Crystal record: V2Cu (P21/m)

The starting structure is a calculated one from the Alexandria database (agm005542050).

We optimised the atoms and lattice with plane-wave r2SCAN in our DFT code, keeping the symmetry. For comparison we relaxed it with the hybrid HSE06 (our DFT code), PBEsol (our DFT code) and the machine-learned potential PET-MAD-S 1.6.

Computing times, on virtual CPUs of a shared AMD EPYC server
Method | k-points | One run
r2SCAN (our DFT code) | 17×10×6 | 2 min on 1 CPU
PBEsol (our DFT code) | 17×10×6 | 77 s on 1 CPU
OFR2 (VASP) | 17×10×6 | not given
r2SCAN+SOC (our DFT code) | 17×10×6 | 1.8 min on 4 CPUs
HSE06 (our DFT code) | 14×8×5 | 2.2 min on 6 CPUs
PET-MAD-S 1.6 | n/a | under 1 s on 1 CPU
One run is the wall time to compute the 6-atom cell from scratch, at fixed geometry with those k-points, plus any analysis of its bands, orbitals and charges, which differs between methods.

HSE06 tends to make a metal's bands too wide and its moments too large, so a GGA is often nearer to measurement. The density of states is a broadened average over interpolated bands, and can be 20% or more from the value at the Fermi level itself.

The crystal is monoclinic (P21/m). Its primitive cell in POSCAR format:
V2Cu
1.0
2.4441 0 -0.0103
0 4.2623 0
-0.4698 0 7.2595
V Cu
4 2
Direct
0.0111 0.25 0.2373
0.9889 0.75 0.7627
0.6742 0.25 0.574
0.3258 0.75 0.426
0.4168 0.25 0.9103
0.5832 0.75 0.0897

Property | Method and value
Formation energy (eV/atom) | r2SCAN gives 0.029, HSE06 gives 0.055, PBEsol gives 0.028, PET-MAD-S 1.6 gives 0.036
Volume per atom (Å³) | r2SCAN gives 12.60, HSE06 gives 12.63, PBEsol gives 12.36, PET-MAD-S 1.6 gives 12.62
Bulk modulus (GPa) | PBEsol gives 188, PET-MAD-S 1.6 gives 164
Density of states at E_F (states/eV per atom) | r2SCAN gives 1.01, HSE06 gives 0.60, PBEsol gives 1.04
Shear modulus (GPa) | PBEsol gives 59, PET-MAD-S 1.6 gives 49
Debye temperature from elasticity (K) | PBEsol gives 408, PET-MAD-S 1.6 gives 374

It has no band gap in r2SCAN, and the states at the Fermi level are mainly V d. It has none in HSE06 either.

At 0 K, r2SCAN finds no imaginary vibration at the zone centre. In r2SCAN it is unstable against its elements.